Relaxed structures: Ta2NbMo3

In Ta2NbMo3, every Nb atom was replaced by Ti, V or W. Each began in the structure of Ta2NbMo3, and the atoms and the lattice relaxed within its symmetry.

Ta2NbMo3 (P4/mmm), relaxed in LAK (VASP):
{"group": "P4/mmm", "cell": {"a": 3.268, "c": 9.808}, "sites": [["Mo", "1d", 0.5, 0.5, 0.5], ["Mo", "2h", 0.5, 0.5, 0.1677], ["Nb", "1a", 0, 0, 0], ["Ta", "2g", 0, 0, 0.3341]]}

Ta2NbMo3 (P4/mmm), relaxed in r2SCAN-L (VASP):
{"group": "P4/mmm", "cell": {"a": 3.227, "c": 9.685}, "sites": [["Mo", "1d", 0.5, 0.5, 0.5], ["Mo", "2h", 0.5, 0.5, 0.1663], ["Nb", "1a", 0, 0, 0], ["Ta", "2g", 0, 0, 0.3335]]}

Ta2TiMo3 (P4/mmm), relaxed in LAK (VASP):
{"group": "P4/mmm", "cell": {"a": 3.255, "c": 9.688}, "sites": [["Mo", "1d", 0.5, 0.5, 0.5], ["Mo", "2h", 0.5, 0.5, 0.1642], ["Ta", "2g", 0, 0, 0.3312], ["Ti", "1a", 0, 0, 0]]}

Ta2TiMo3 (P4/mmm), relaxed in r2SCAN-L (VASP):
{"group": "P4/mmm", "cell": {"a": 3.214, "c": 9.605}, "sites": [["Mo", "1d", 0.5, 0.5, 0.5], ["Mo", "2h", 0.5, 0.5, 0.1641], ["Ta", "2g", 0, 0, 0.3312], ["Ti", "1a", 0, 0, 0]]}

Ta2VMo3 (P4/mmm), relaxed in LAK (VASP):
{"group": "P4/mmm", "cell": {"a": 3.22, "c": 9.616}, "sites": [["Mo", "1d", 0.5, 0.5, 0.5], ["Mo", "2h", 0.5, 0.5, 0.157], ["Ta", "2g", 0, 0, 0.3298], ["V", "1a", 0, 0, 0]]}

Ta2VMo3 (P4/mmm), relaxed in r2SCAN-L (VASP):
{"group": "P4/mmm", "cell": {"a": 3.182, "c": 9.525}, "sites": [["Mo", "1d", 0.5, 0.5, 0.5], ["Mo", "2h", 0.5, 0.5, 0.1573], ["Ta", "2g", 0, 0, 0.3295], ["V", "1a", 0, 0, 0]]}

Ta2WMo3 (P4/mmm), relaxed in PBEsol (our DFT code):
{"group": "P4/mmm", "cell": {"a": 3.176, "c": 9.552}, "sites": [["Mo", "1d", 0.5, 0.5, 0.5], ["Mo", "2h", 0.5, 0.5, 0.162], ["Ta", "2g", 0, 0, 0.3325], ["W", "1a", 0, 0, 0]]}

Ta2WMo3 (P4/mmm), relaxed in LAK (VASP):
{"group": "P4/mmm", "cell": {"a": 3.236, "c": 9.741}, "sites": [["Mo", "1d", 0.5, 0.5, 0.5], ["Mo", "2h", 0.5, 0.5, 0.1605], ["Ta", "2g", 0, 0, 0.3325], ["W", "1a", 0, 0, 0]]}

Ta2WMo3 (P4/mmm), relaxed in r2SCAN-L (VASP):
{"group": "P4/mmm", "cell": {"a": 3.208, "c": 9.647}, "sites": [["Mo", "1d", 0.5, 0.5, 0.5], ["Mo", "2h", 0.5, 0.5, 0.1617], ["Ta", "2g", 0, 0, 0.3326], ["W", "1a", 0, 0, 0]]}

Ta2VMo3 (P4/mmm), held on the lattice of Ta2NbMo3, relaxed in r2SCAN (our DFT code):
{"group": "P4/mmm", "cell": {"a": 3.216, "c": 9.65}, "sites": [["Mo", "1d", 0.5, 0.5, 0.5], ["Mo", "2h", 0.5, 0.5, 0.1578], ["Ta", "2g", 0, 0, 0.3299], ["V", "1a", 0, 0, 0]]}

Ta2VMo3 (P4/mmm), held on the lattice of Ta2NbMo3, relaxed in PBEsol (our DFT code):
{"group": "P4/mmm", "cell": {"a": 3.194, "c": 9.584}, "sites": [["Mo", "1d", 0.5, 0.5, 0.5], ["Mo", "2h", 0.5, 0.5, 0.1579], ["Ta", "2g", 0, 0, 0.3296], ["V", "1a", 0, 0, 0]]}

Ta2VMo3 (P4/mmm), held on the lattice of Ta2NbMo3, relaxed in LAK (VASP):
{"group": "P4/mmm", "cell": {"a": 3.268, "c": 9.808}, "sites": [["Mo", "1d", 0.5, 0.5, 0.5], ["Mo", "2h", 0.5, 0.5, 0.1576], ["Ta", "2g", 0, 0, 0.3302], ["V", "1a", 0, 0, 0]]}

Ta2VMo3 (P4/mmm), held on the lattice of Ta2NbMo3, relaxed in r2SCAN-L (VASP):
{"group": "P4/mmm", "cell": {"a": 3.228, "c": 9.683}, "sites": [["Mo", "1d", 0.5, 0.5, 0.5], ["Mo", "2h", 0.5, 0.5, 0.1576], ["Ta", "2g", 0, 0, 0.3298], ["V", "1a", 0, 0, 0]]}
